Crystal record: SrPbSnTiO6 (I-4)

SrPbSnTiO6 was modelled from Sr2HfTiO6 (I4/m; itself made from SrHfO3 by substitution) by replacing 50% of the Sr by Pb in an ordered pattern, then replacing Hf by Sn.

Structure relaxed by LDA in the program VASP. Also run on that structure: r2SCAN (VASP). Relaxed separately: the machine-learned potential SevenNet-l3i5.

Computing times, on virtual CPUs of a shared server
Method | k-points | One run
LDA (VASP) | 8×8×8 | 4.1 min on 2 CPUs
r2SCAN (VASP) | 8×8×8 | 4.4 min on 4 CPUs
SevenNet-l3i5 | n/a | under 1 s on 1 CPU
One run is the wall time to compute the 10-atom cell from scratch, at fixed geometry with those k-points, plus any analysis of its bands, orbitals and charges, which differs between methods.

Spin-orbit coupling is left out of the properties listed below, though the crystal holds Pb.

The crystal is tetragonal (I-4). Its primitive cell in extended XYZ format, in Å:
10
Lattice="-2.7748 2.7748 3.9965 2.7748 -2.7748 3.9965 2.7748 2.7748 -3.9965" pbc="T T T"
O 1.188 3.891 0.014
O 1.659 1.188 -0.014
O 1.116 1.587 3.983
O 1.587 -1.116 4.01
O 0 0 5.945
O 0 0 2.048
Ti 0 0 3.997
Pb 2.775 0 1.998
Sr 0 2.775 1.998
Sn 0 0 0

Property | Method and value
Band gap (eV) | LDA gives 2.79, r2SCAN gives 3.26
Formation energy (eV/atom) | LDA gives −2.664, SevenNet-l3i5 gives −2.256
Volume per atom (Å³) | LDA gives 12.31, SevenNet-l3i5 gives 13.15
Harmonic-mean electron mass (m_e) | LDA gives 0.620
Harmonic-mean hole mass (m_e) | LDA gives 1.27

In LDA the gap is indirect; the valence edge is mainly O p and Pb s.

At 0 K, SevenNet-l3i5 finds it unstable, with imaginary vibration at the zone centre (down to 48i cm⁻¹).